Relaxed structures: MgCd6Se5Te2

In MgCd6Se5Te2, every Mg atom was replaced by Be, Sn or Hg. Each began in the structure of MgCd6Se5Te2, and the atoms and the lattice relaxed within its symmetry.

MgCd6Se5Te2 (R3m), relaxed in HSE06 (VASP):
{"group": "R3m", "cell": {"a": 4.416, "c": 75.672}, "sites": [["Cd", "3a", 0, 0, 0.0017], ["Cd", "3a", 0, 0, 0.1405], ["Cd", "3a", 0, 0, 0.4276], ["Cd", "3a", 0, 0, 0.5724], ["Cd", "3a", 0, 0, 0.7146], ["Cd", "3a", 0, 0, 0.8536], ["Mg", "3a", 0, 0, 0.2899], ["Se", "3a", 0, 0, 0.0369], ["Se", "3a", 0, 0, 0.1757], ["Se", "3a", 0, 0, 0.3238], ["Se", "3a", 0, 0, 0.4628], ["Se", "3a", 0, 0, 0.7498], ["Te", "3a", 0, 0, 0.6097], ["Te", "3a", 0, 0, 0.891]]}

BeCd6Se5Te2 (R3m), relaxed in PBEsol (VASP):
{"group": "R3m", "cell": {"a": 4.294, "c": 74.058}, "sites": [["Be", "3a", 0, 0, 0.7101], ["Cd", "3a", 0, 0, 0.0015], ["Cd", "3a", 0, 0, 0.1443], ["Cd", "3a", 0, 0, 0.2872], ["Cd", "3a", 0, 0, 0.4238], ["Cd", "3a", 0, 0, 0.5729], ["Cd", "3a", 0, 0, 0.8587], ["Se", "3a", 0, 0, 0.2518], ["Se", "3a", 0, 0, 0.5375], ["Se", "3a", 0, 0, 0.6803], ["Se", "3a", 0, 0, 0.8231], ["Se", "3a", 0, 0, 0.9661], ["Te", "3a", 0, 0, 0.1066], ["Te", "3a", 0, 0, 0.3862]]}

BeCd6Se5Te2 (R3m), relaxed in r2SCAN (VASP):
{"group": "R3m", "cell": {"a": 4.329, "c": 74.686}, "sites": [["Be", "3a", 0, 0, 0.2902], ["Cd", "3a", 0, 0, 0.1413], ["Cd", "3a", 0, 0, 0.4271], ["Cd", "3a", 0, 0, 0.5761], ["Cd", "3a", 0, 0, 0.7128], ["Cd", "3a", 0, 0, 0.8557], ["Cd", "3a", 0, 0, 0.9985], ["Se", "3a", 0, 0, 0.0339], ["Se", "3a", 0, 0, 0.1768], ["Se", "3a", 0, 0, 0.3198], ["Se", "3a", 0, 0, 0.4625], ["Se", "3a", 0, 0, 0.7482], ["Te", "3a", 0, 0, 0.6138], ["Te", "3a", 0, 0, 0.8934]]}

SnCd6Se5Te2 (R3m), unstable to distortion according to a learned potential, relaxed in PBEsol (VASP):
{"group": "R3m", "cell": {"a": 4.363, "c": 78.524}, "sites": [["Cd", "3a", 0, 0, 0.1494], ["Cd", "3a", 0, 0, 0.2821], ["Cd", "3a", 0, 0, 0.4327], ["Cd", "3a", 0, 0, 0.5713], ["Cd", "3a", 0, 0, 0.8604], ["Cd", "3a", 0, 0, 0.9929], ["Se", "3a", 0, 0, 0.2483], ["Se", "3a", 0, 0, 0.5374], ["Se", "3a", 0, 0, 0.6706], ["Se", "3a", 0, 0, 0.8265], ["Se", "3a", 0, 0, 0.9591], ["Sn", "3a", 0, 0, 0.7092], ["Te", "3a", 0, 0, 0.1134], ["Te", "3a", 0, 0, 0.3968]]}

SnCd6Se5Te2 (R3m), unstable to distortion according to a learned potential, relaxed in r2SCAN (VASP):
{"group": "R3m", "cell": {"a": 4.401, "c": 79.222}, "sites": [["Cd", "3a", 0, 0, 0.0073], ["Cd", "3a", 0, 0, 0.1395], ["Cd", "3a", 0, 0, 0.4287], ["Cd", "3a", 0, 0, 0.5672], ["Cd", "3a", 0, 0, 0.7179], ["Cd", "3a", 0, 0, 0.8504], ["Se", "3a", 0, 0, 0.0411], ["Se", "3a", 0, 0, 0.1734], ["Se", "3a", 0, 0, 0.3296], ["Se", "3a", 0, 0, 0.4626], ["Se", "3a", 0, 0, 0.7518], ["Sn", "3a", 0, 0, 0.2907], ["Te", "3a", 0, 0, 0.6032], ["Te", "3a", 0, 0, 0.8865]]}

HgCd6Se5Te2 (R3m), relaxed in PBEsol (VASP):
{"group": "R3m", "cell": {"a": 4.393, "c": 75.267}, "sites": [["Cd", "3a", 0, 0, 0.0026], ["Cd", "3a", 0, 0, 0.1402], ["Cd", "3a", 0, 0, 0.4277], ["Cd", "3a", 0, 0, 0.5715], ["Cd", "3a", 0, 0, 0.7152], ["Cd", "3a", 0, 0, 0.8529], ["Hg", "3a", 0, 0, 0.29], ["Se", "3a", 0, 0, 0.0377], ["Se", "3a", 0, 0, 0.1754], ["Se", "3a", 0, 0, 0.3251], ["Se", "3a", 0, 0, 0.4628], ["Se", "3a", 0, 0, 0.7503], ["Te", "3a", 0, 0, 0.6086], ["Te", "3a", 0, 0, 0.8903]]}

HgCd6Se5Te2 (R3m), relaxed in r2SCAN (VASP):
{"group": "R3m", "cell": {"a": 4.431, "c": 75.845}, "sites": [["Cd", "3a", 0, 0, 0.0025], ["Cd", "3a", 0, 0, 0.1402], ["Cd", "3a", 0, 0, 0.4277], ["Cd", "3a", 0, 0, 0.5715], ["Cd", "3a", 0, 0, 0.7151], ["Cd", "3a", 0, 0, 0.8529], ["Hg", "3a", 0, 0, 0.29], ["Se", "3a", 0, 0, 0.0377], ["Se", "3a", 0, 0, 0.1753], ["Se", "3a", 0, 0, 0.3252], ["Se", "3a", 0, 0, 0.4628], ["Se", "3a", 0, 0, 0.7502], ["Te", "3a", 0, 0, 0.6087], ["Te", "3a", 0, 0, 0.8903]]}
